Relaxed structures: SnSi3C4

In strained SnSi3C4, one Sn atom in 4 was replaced by Sc or Ga. All runs used one cell of 32 atoms, in which the atoms and the lattice normal to the strained plane relaxed.

SnSi3C4 (P3m1), under +1.5% of biaxial strain in the (0001) plane (on the ordered crystal's own axes), relaxed in PBE (GPAW):
{"group": "P3m1", "cell": {"a": 3.265, "c": 10.586}, "sites": [["C", "1a", 0, 0, 0.5202], ["C", "1a", 0, 0, 0.9931], ["C", "1b", "1/3", "2/3", 0.7564], ["C", "1c", "2/3", "1/3", 0.2272], ["Si", "1a", 0, 0, 0.8135], ["Si", "1b", "1/3", "2/3", 0.5759], ["Si", "1c", "2/3", "1/3", 0.0507], ["Sn", "1a", 0, 0, 0.3111]]}

Sc substituting for Sn in SnSi3C4 (P3m1), under +1.5% of biaxial strain in the (0001) plane (on the ordered crystal's own axes), 1 in 4, spin-polarized, relaxed in PBE (GPAW):
{"group": "P3m1", "cell": {"a": 6.53, "c": 10.658}, "sites": [["C", "1a", 0, 0, 0.0088], ["C", "1a", 0, 0, 0.4723], ["C", "1b", "1/3", "2/3", 0.7746], ["C", "1c", "2/3", "1/3", 0.2439], ["C", "3d", 0.0001, 0.5001, 0.4791], ["C", "3d", 0.0004, 0.5002, 0.0081], ["C", "3d", 0.1676, 0.3352, 0.2429], ["C", "3d", 0.3319, 0.166, 0.776], ["Sc", "1a", 0, 0, 0.6829], ["Si", "1a", 0, 0, 0.1885], ["Si", "1b", "1/3", "2/3", 0.9514], ["Si", "1c", "2/3", "1/3", 0.4239], ["Si", "3d", 0.0011, 0.5006, 0.1869], ["Si", "3d", 0.1645, 0.3289, 0.423], ["Si", "3d", 0.3342, 0.1671, 0.9503], ["Sn", "3d", 0.5006, 0.0012, 0.6875]]}

Ga substituting for Sn in SnSi3C4 (P3m1), under +1.5% of biaxial strain in the (0001) plane (on the ordered crystal's own axes), 1 in 4, relaxed in PBE (GPAW) (doubtful):
{"group": "P3m1", "cell": {"a": 6.53, "c": 10.556}, "sites": [["C", "1a", 0, 0, 0.0077], ["C", "1a", 0, 0, 0.4853], ["C", "1b", "1/3", "2/3", 0.7728], ["C", "1c", "2/3", "1/3", 0.2437], ["C", "3d", 0.0001, 0.5, 0.4798], ["C", "3d", 0.1665, 0.3331, 0.2444], ["C", "3d", 0.3219, 0.1609, 0.7706], ["C", "3d", 0.5001, 0.0001, 0.0064], ["Ga", "1a", 0, 0, 0.6857], ["Si", "1a", 0, 0, 0.1878], ["Si", "1b", "1/3", "2/3", 0.9503], ["Si", "1c", "2/3", "1/3", 0.4245], ["Si", "3d", 0.0002, 0.5001, 0.1873], ["Si", "3d", 0.1648, 0.3297, 0.4261], ["Si", "3d", 0.3312, 0.1656, 0.9481], ["Sn", "3d", 0.5008, 0.0017, 0.6874]]}
